Cs2In2As2O (C2/m)

The starting structure is a calculated one from the Alexandria database (agm004544514).

Structure relaxed by HSE06 in our DFT code. Also run on that structure: MS-PBEl (VASP). Relaxed separately: r2SCAN (our DFT code) and the machine-learned potential MACE-MPA-0.

Computing times, on virtual CPUs of a shared AMD EPYC server
Method | k-points | One run
HSE06 (our DFT code) | 6×6×4 | 42 s on 4 CPUs
HSE06 (VASP) | 4×4×2 | not given
r2SCAN (our DFT code) | 6×6×4 | 64 s on 1 CPU
MS-PBEl (VASP) | 6×6×4 | not given
SCAN (VASP) | 6×6×4 | not given
HSE12 (our DFT code) | 4×4×2 | 64 s on 1 CPU
MACE-MPA-0 | n/a | under 1 s on 1 CPU
One run is the wall time to compute the 7-atom cell from scratch, at fixed geometry with those k-points, plus any analysis of its bands, orbitals and charges, which differs between methods. Semilocal runs correct the energies, forces and stresses of HSE06 (VASP) and HSE12 (our DFT code) for a coarse k-mesh, and a single run's time leaves them out.

MS-PBEl is a meta-GGA “made simple”, meant for molecules on metals. MS-PBEl typically makes a semiconductor's gap 0.7 eV too narrow.

data_Cs2In2As2O
_symmetry_space_group_name_H-M 'C2/m'
_symmetry_Int_Tables_number 12
_cell_length_a 13.175
_cell_length_b 4.362
_cell_length_c 8.593
_cell_angle_alpha 90
_cell_angle_beta 120.71
_cell_angle_gamma 90
loop_
_atom_site_label
_atom_site_fract_x
_atom_site_fract_y
_atom_site_fract_z
O1 0 0 0
As1 0.1998 0 0.7633
In1 0.1743 0 0.0607
Cs1 0.5573 0 0.3186

In has 3 As at 2.69 to 2.74 and 1 O at 2.08 Å.

Property | Method and value
Band gap (eV) | HSE06 gives 1.65, r2SCAN gives 1.38, MS-PBEl gives 1.25
Formation energy (eV/atom) | HSE06 gives −0.816, r2SCAN gives −0.935, MACE-MPA-0 gives −0.771
Volume per atom (Å³) | HSE06 gives 30.33, r2SCAN gives 30.15, MACE-MPA-0 gives 30.63
Bulk modulus (GPa) | MACE-MPA-0 gives 24
Harmonic-mean electron mass (m_e) | r2SCAN gives 0.188, MS-PBEl gives 0.188
Harmonic-mean hole mass (m_e) | r2SCAN gives 0.72

In HSE06 the gap is direct; the valence edge is mainly As p; the conduction edge is mainly In s and As s. LDA in the program Quantum ESPRESSO disagrees on the band gap, giving 0.77 eV.

At 0 K, PBEsol in our DFT code finds no imaginary vibration at the zone centre.